Relaxed structures: Sr2PtH4

One point defect at a time was put into Sr2PtH4: Sr vacancy; Pt interstitial. The perfect cell has 35 atoms. Its lattice was held, and the atoms relaxed.

Sr2PtH4 (I4/mmm), relaxed in r2SCAN:
{"group": "I4/mmm", "cell": {"a": 3.836, "c": 13.975}, "sites": [["H", "4d", 0, 0.5, 0.25], ["H", "4e", 0, 0, 0.118], ["Pt", "2a", 0, 0, 0], ["Sr", "4e", 0, 0, 0.3561]]}

Sr2PtH4 (I4/mmm), relaxed in r2SCAN+D3(BJ):
{"group": "I4/mmm", "cell": {"a": 3.806, "c": 13.866}, "sites": [["H", "4d", 0, 0.5, 0.25], ["H", "4e", 0, 0, 0.1188], ["Pt", "2a", 0, 0, 0], ["Sr", "4e", 0, 0, 0.3562]]}

A neutral Sr vacancy in Sr2PtH4 (I4/mmm), 35-atom cell, relaxed in r2SCAN:
{"group": "I4", "cell": {"a": 8.578, "c": 13.975}, "sites": [["H", "2a", 0, 0, 0.4723], ["H", "2a", 0, 0, 0.7077], ["H", "4b", 0, 0.5, 0.3486], ["H", "8c", 0.0502, 0.8994, 0.8499], ["H", "8c", 0.1018, 0.795, 0.3472], ["H", "8c", 0.1068, 0.3336, 0.9892], ["H", "8c", 0.1075, 0.3037, 0.2244], ["Pt", "2a", 0, 0, 0.5902], ["Pt", "8c", 0.1089, 0.3226, 0.1067], ["Sr", "2a", 0, 0, 0.2374], ["Sr", "8c", 0.1014, 0.3004, 0.7368], ["Sr", "8c", 0.1174, 0.3034, 0.4554]]}

A neutral Sr vacancy in Sr2PtH4 (I4/mmm), 35-atom cell, relaxed in PBEsol:
{"group": "I4", "cell": {"a": 8.464, "c": 13.744}, "sites": [["H", "2a", 0, 0, 0.4716], ["H", "2a", 0, 0, 0.7125], ["H", "4b", 0, 0.5, 0.3488], ["H", "8c", 0.0494, 0.8985, 0.8516], ["H", "8c", 0.0979, 0.7957, 0.3468], ["H", "8c", 0.1051, 0.3044, 0.2265], ["H", "8c", 0.1067, 0.3355, 0.9861], ["Pt", "2a", 0, 0, 0.5922], ["Pt", "8c", 0.1082, 0.3252, 0.1061], ["Sr", "2a", 0, 0, 0.234], ["Sr", "8c", 0.1022, 0.3, 0.7367], ["Sr", "8c", 0.119, 0.303, 0.4551]]}

A neutral Sr vacancy in Sr2PtH4 (I4/mmm), 35-atom cell, relaxed in r2SCAN+D3(BJ):
{"group": "I4", "cell": {"a": 8.511, "c": 13.866}, "sites": [["H", "2a", 0, 0, 0.272], ["H", "2a", 0, 0, 0.5091], ["H", "4b", 0, 0.5, 0.1485], ["H", "8c", 0.0499, 0.8987, 0.6518], ["H", "8c", 0.1009, 0.7949, 0.1471], ["H", "8c", 0.106, 0.3319, 0.7878], ["H", "8c", 0.1071, 0.3031, 0.0248], ["Pt", "2a", 0, 0, 0.3907], ["Pt", "8c", 0.1082, 0.3214, 0.9061], ["Sr", "2a", 0, 0, 0.0362], ["Sr", "8c", 0.1013, 0.3004, 0.5369], ["Sr", "8c", 0.1181, 0.3036, 0.2551]]}

A neutral Pt interstitial in Sr2PtH4 (I4/mmm), 35-atom cell, relaxed in r2SCAN:
{"group": "I4", "cell": {"a": 8.578, "c": 13.975}, "sites": [["H", "2a", 0, 0, 0.4651], ["H", "2a", 0, 0, 0.7016], ["H", "4b", 0, 0.5, 0.3492], ["H", "8c", 0.0833, 0.8281, 0.8475], ["H", "8c", 0.1051, 0.3111, 0.9892], ["H", "8c", 0.109, 0.3059, 0.2249], ["H", "8c", 0.1109, 0.7891, 0.3545], ["Pt", "2a", 0, 0, 0.5833], ["Pt", "2a", 0, 0, 0.8394], ["Pt", "8c", 0.1085, 0.3126, 0.1067], ["Sr", "2a", 0, 0, 0.0379], ["Sr", "2a", 0, 0, 0.2721], ["Sr", "8c", 0.1012, 0.3038, 0.4609], ["Sr", "8c", 0.1071, 0.3122, 0.7312]]}

A neutral Pt interstitial in Sr2PtH4 (I4/mmm), 35-atom cell, relaxed in PBEsol:
{"group": "I4", "cell": {"a": 8.464, "c": 13.744}, "sites": [["H", "2a", 0, 0, 0.4616], ["H", "2a", 0, 0, 0.7032], ["H", "4b", 0, 0.5, 0.3488], ["H", "8c", 0.0848, 0.8252, 0.8485], ["H", "8c", 0.1062, 0.313, 0.9864], ["H", "8c", 0.1079, 0.3051, 0.2274], ["H", "8c", 0.1097, 0.7873, 0.3548], ["Pt", "2a", 0, 0, 0.5825], ["Pt", "2a", 0, 0, 0.8398], ["Pt", "8c", 0.1089, 0.3139, 0.1065], ["Sr", "2a", 0, 0, 0.0392], ["Sr", "2a", 0, 0, 0.2719], ["Sr", "8c", 0.1027, 0.304, 0.4609], ["Sr", "8c", 0.1071, 0.3119, 0.7307]]}

A neutral Pt interstitial in Sr2PtH4 (I4/mmm), 35-atom cell, relaxed in r2SCAN+D3(BJ):
{"group": "I4", "cell": {"a": 8.511, "c": 13.866}, "sites": [["H", "2a", 0, 0, 0.2641], ["H", "2a", 0, 0, 0.5021], ["H", "4b", 0, 0.5, 0.1489], ["H", "8c", 0.0839, 0.8269, 0.6482], ["H", "8c", 0.1054, 0.3116, 0.7882], ["H", "8c", 0.1089, 0.3057, 0.0257], ["H", "8c", 0.1105, 0.7885, 0.1544], ["Pt", "2a", 0, 0, 0.3831], ["Pt", "2a", 0, 0, 0.6403], ["Pt", "8c", 0.1087, 0.3131, 0.9066], ["Sr", "2a", 0, 0, 0.0717], ["Sr", "2a", 0, 0, 0.8388], ["Sr", "8c", 0.1021, 0.3041, 0.2605], ["Sr", "8c", 0.107, 0.312, 0.5312]]}
